Relaxed structures: Cu2HfS2Se

In Cu2HfS2Se, one Se atom in 4 was replaced by P, As or Br. All runs used one cell of 24 atoms, in which the atoms and the lattice relaxed.

Cu2HfS2Se (P-1), relaxed in r2SCAN:
{"group": "P-1", "cell": {"a": 3.781, "b": 6.792, "c": 9.551, "alpha": 97.55, "beta": 101.39, "gamma": 90.0}, "sites": [["Cu", "2i", 0.0431, 0.1709, 0.0858], ["Cu", "2i", 0.2937, 0.5582, 0.5877], ["Hf", "2i", 0.3558, 0.9589, 0.7115], ["S", "2i", 0.0828, 0.8494, 0.1653], ["S", "2i", 0.4145, 0.6623, 0.8292], ["Se", "2i", 0.2466, 0.2149, 0.493]]}

Cu2HfS2Se (P-1), relaxed in PBEsol:
{"group": "P-1", "cell": {"a": 3.737, "b": 6.697, "c": 9.468, "alpha": 82.39, "beta": 78.67, "gamma": 90.0}, "sites": [["Cu", "2i", 0.0443, 0.1688, 0.9127], ["Cu", "2i", 0.293, 0.5622, 0.4136], ["Hf", "2i", 0.3566, 0.9615, 0.2867], ["S", "2i", 0.0819, 0.8424, 0.8373], ["S", "2i", 0.4145, 0.6588, 0.1704], ["Se", "2i", 0.2467, 0.2136, 0.5068]]}

P substituting for Se in Cu2HfS2Se (P-1), 1 in 4, relaxed in r2SCAN:
24
Lattice="-0.007 7.4923 0.021 0.789 -3.7655 -6.646 -9.3833 -1.8643 0.0129" pbc="T T T"
Hf -5.914 -3.801 -6.381
Hf -5.919 0.036 -6.373
S -0.897 -0.045 -5.584
S -0.919 3.749 -5.571
Cu -7.923 -1.888 -5.453
Cu -7.969 1.863 -5.425
Se -4.15 -1.881 -5.16
P -4.207 1.865 -5.229
S -7.239 -3.761 -4.34
S -7.251 -0.015 -4.332
Cu -5.003 0.171 -3.787
Cu -4.985 3.552 -3.781
Cu -3.248 1.846 -3.203
Cu -3.609 -1.876 -2.848
S -1.269 1.885 -2.228
S -1.419 5.623 -2.203
Se -4.466 0.037 -1.438
Se -4.475 3.713 -1.424
Cu -0.703 -0.025 -1.104
Cu -0.676 3.784 -1.092
S -7.766 -1.862 -1.021
S -7.729 1.887 -0.974
Hf -2.711 1.879 -0.264
Hf -2.768 5.612 -0.13

P substituting for Se in Cu2HfS2Se (P-1), 1 in 4, relaxed in PBEsol:
24
Lattice="-0.01 7.3996 0.0249 0.783 -3.723 -6.5297 -9.3298 -1.8374 0.0071" pbc="T T T"
Hf -5.904 -3.751 -6.299
Hf -5.91 0.036 -6.289
Cu -7.86 -1.865 -5.38
S -0.859 -0.05 -5.431
S -0.886 3.695 -5.415
Cu -7.908 1.839 -5.349
P -4.183 1.843 -5.151
Se -4.127 -1.856 -5.092
S -7.2 -3.714 -4.244
S -7.211 -0.017 -4.235
Cu -4.97 0.129 -3.742
Cu -4.958 3.548 -3.734
Cu -3.312 1.829 -3.058
Cu -3.601 -1.852 -2.78
S -1.265 1.862 -2.228
S -1.412 5.554 -2.192
Se -4.433 0.039 -1.398
Se -4.443 3.658 -1.385
S -7.746 -1.833 -1.065
Cu -0.715 -0.021 -1.079
Cu -0.689 3.731 -1.066
S -7.707 1.869 -1.021
Hf -2.662 1.855 -0.237
Hf -2.723 5.539 -0.103

As substituting for Se in Cu2HfS2Se (P-1), 1 in 4, relaxed in r2SCAN:
24
Lattice="-0.0067 7.5162 0.0192 0.8207 -3.7759 -6.6626 -9.4487 -1.8705 0.0491" pbc="T T T"
Hf -5.952 -3.796 -6.397
Hf -5.955 0.025 -6.391
S -0.844 -0.037 -5.597
S -0.859 3.752 -5.586
Cu -7.951 -1.892 -5.467
Cu -7.976 1.871 -5.426
Se -4.153 -1.884 -5.168
As -4.151 1.871 -5.222
S -7.261 -3.763 -4.353
S -7.271 -0.021 -4.347
Cu -5.034 0.077 -3.771
Cu -5.018 3.666 -3.771
Cu -3.478 1.866 -2.947
Cu -3.598 -1.882 -2.84
S -1.343 1.887 -2.228
S -1.397 5.64 -2.226
Se -4.483 0.017 -1.403
Se -4.489 3.738 -1.397
Cu -0.702 -0.009 -1.127
Cu -0.68 3.774 -1.12
S -7.825 -1.866 -1.003
S -7.79 1.892 -0.98
Hf -2.702 1.882 -0.216
Hf -2.705 5.63 -0.149

As substituting for Se in Cu2HfS2Se (P-1), 1 in 4, relaxed in PBEsol:
24
Lattice="-0.0035 7.4232 0.014 0.8237 -3.7245 -6.5569 -9.398 -1.8513 0.0624" pbc="T T T"
Hf -5.932 -3.743 -6.309
Hf -5.934 0.022 -6.303
S -0.799 -0.035 -5.459
Cu -7.881 -1.865 -5.386
Cu -7.903 1.85 -5.352
S -0.813 3.709 -5.45
As -4.114 1.85 -5.158
Se -4.123 -1.858 -5.1
S -7.214 -3.713 -4.25
S -7.221 -0.017 -4.245
Cu -4.995 0.062 -3.715
Cu -4.984 3.639 -3.717
Cu -3.487 1.85 -2.862
Cu -3.589 -1.858 -2.769
S -1.337 1.86 -2.222
S -1.386 5.567 -2.221
Se -4.456 0.014 -1.353
Se -4.46 3.689 -1.351
Cu -0.712 -0.01 -1.098
Cu -0.691 3.721 -1.092
S -7.808 -1.846 -1.024
S -7.773 1.866 -1.009
Hf -2.663 1.857 -0.191
Hf -2.658 5.559 -0.13

Br substituting for Se in Cu2HfS2Se (P-1), 1 in 4, relaxed in r2SCAN:
24
Lattice="0.0011 7.504 0.0057 0.8482 -3.7573 -6.9042 -9.3828 -1.877 0.1114" pbc="T T T"
Hf -5.818 -3.698 -6.49
Hf -5.823 -0.067 -6.499
S -0.813 0.008 -5.96
S -0.769 3.729 -5.956
Cu -7.898 -1.88 -5.661
Cu -7.816 1.871 -5.649
Se -4.054 -1.883 -5.385
Br -4.026 1.87 -5.295
S -7.231 -3.745 -4.508
S -7.224 -0.018 -4.511
Cu -5.303 -0.508 -3.535
Cu -5.307 4.251 -3.527
Cu -3.302 -1.877 -3.131
Cu -3.625 1.88 -2.884
S -1.362 1.866 -2.363
S -1.214 5.636 -2.351
Se -4.457 -0.024 -1.394
Se -4.454 3.777 -1.391
Cu -0.594 0.033 -1.22
Cu -0.65 3.716 -1.235
S -7.65 -1.869 -0.879
S -7.72 1.869 -0.903
Hf -2.625 5.638 -0.399
Hf -2.665 1.863 -0.319

Br substituting for Se in Cu2HfS2Se (P-1), 1 in 4, relaxed in PBEsol:
24
Lattice="0.0025 7.399 0.0191 0.8505 -3.717 -6.8332 -9.296 -1.8523 0.1215" pbc="T T T"
Hf -5.761 -3.667 -6.417
Hf -5.77 -0.07 -6.42
S -0.782 -0.015 -5.844
S -0.74 3.667 -5.834
Cu -7.797 -1.87 -5.599
Cu -7.723 1.833 -5.589
Se -3.998 -1.871 -5.314
Br -3.97 1.827 -5.245
S -7.166 -3.714 -4.428
S -7.166 -0.028 -4.426
Cu -5.197 -0.433 -3.541
Cu -5.191 4.097 -3.527
Cu -3.276 -1.858 -3.056
Cu -3.626 1.86 -2.851
S -1.361 1.844 -2.35
S -1.184 5.558 -2.315
Se -4.425 -0.027 -1.367
Se -4.421 3.728 -1.352
Cu -0.61 0.04 -1.182
Cu -0.659 3.657 -1.184
S -7.598 -1.839 -0.904
S -7.659 1.843 -0.911
Hf -2.59 5.559 -0.356
Hf -2.645 1.835 -0.299
